YCr6Ga4Al2 (Immm)

The starting structure is that of YFe6Ga6 (Immm), with Fe replaced by Cr, and the Ga on one of its sites replaced by Al.

VASP relaxed the atoms and the lattice in PBE, with PBE PAW potentials (Al, Cr_pv, Ga_d, Y_sv), a 520 eV cutoff, Gaussian smearing of 0.1 eV and 6×6×6 k-points along the computed cell's own vectors. The spins are collinear and spin–orbit coupling is left out, so no moment has an orbital part. An atom's moment is the part within a sphere round it, so the atoms' moments needn't add up to the cell's. In a test, a search of spin orders like the one below ended with antiparallel spins for three in four known antiferromagnets, and with parallel ones for seven in eight ferromagnets.

Computing times, on virtual CPUs of a shared server
Method | k-points | Work | Runs | Total CPU time
PBE (VASP) | 6×6×6 | 1 cell of 13 atoms, relaxed | 7 | 7.6 h
A total includes any relaxation, mostly from another method's geometry, and further runs for band edges, spin states, other properties or references, whose cells and meshes can differ.

The PBE formation energy is against the pure elements, each relaxed by the same method, and has no fitted corrections. In a test on known compounds, such values lay typically 0.05 eV per atom from measured enthalpies, and over 0.18 in one case of ten. It doesn't show whether the crystal is stable against other compounds.

The crystal is orthorhombic (Immm). Its 13-atom cell in extended XYZ format, in Å:
13
Lattice="-2.5318 4.3593 4.3406 2.5318 -4.3593 4.3406 2.5318 4.3593 -4.3406" pbc="T T T"
Al 0 2.87 0
Al 0 5.849 0
Cr 0 2.24 4.341
Cr 2.532 2.119 0
Cr 1.266 2.18 -2.17
Cr 1.266 -2.18 2.17
Cr -1.266 2.18 2.17
Cr 1.266 2.18 2.17
Ga 0 0 5.685
Ga 0 0 2.996
Ga 2.532 0 1.617
Ga 0 4.359 2.723
Y 0 0 0

Spin moments in μB, in the same order of atoms:
PBE: 0.00 0.00 0.00 0.00 0.00 0.00 0.00 0.00 0.00 0.00 0.00 0.00 0.00

Property | Method and value
Net spin moment of the 13-atom cell | PBE gives 0.00 μB
Formation energy | PBE gives −0.108 eV/atom
Volume | PBE gives 14.74 Å³ per atom

In PBE the state given has no atom with a moment of 0.1 μB or more, and no gap or one of under 0.1 eV. Its spins started with sizes of 3 μB on Cr. The crystal was first relaxed from a start with parallel spins, and two other patterns of signs were then tried at that geometry. The first state is the one given. The nearest other had antiparallel spins that cancel, and lay within 1 meV per atom of Cr of it, above or below. So small a difference leaves the true order open. The relaxation kept the symmetry of the atoms and their starting spins. Any distortions of under 0.02 Å were then averaged out.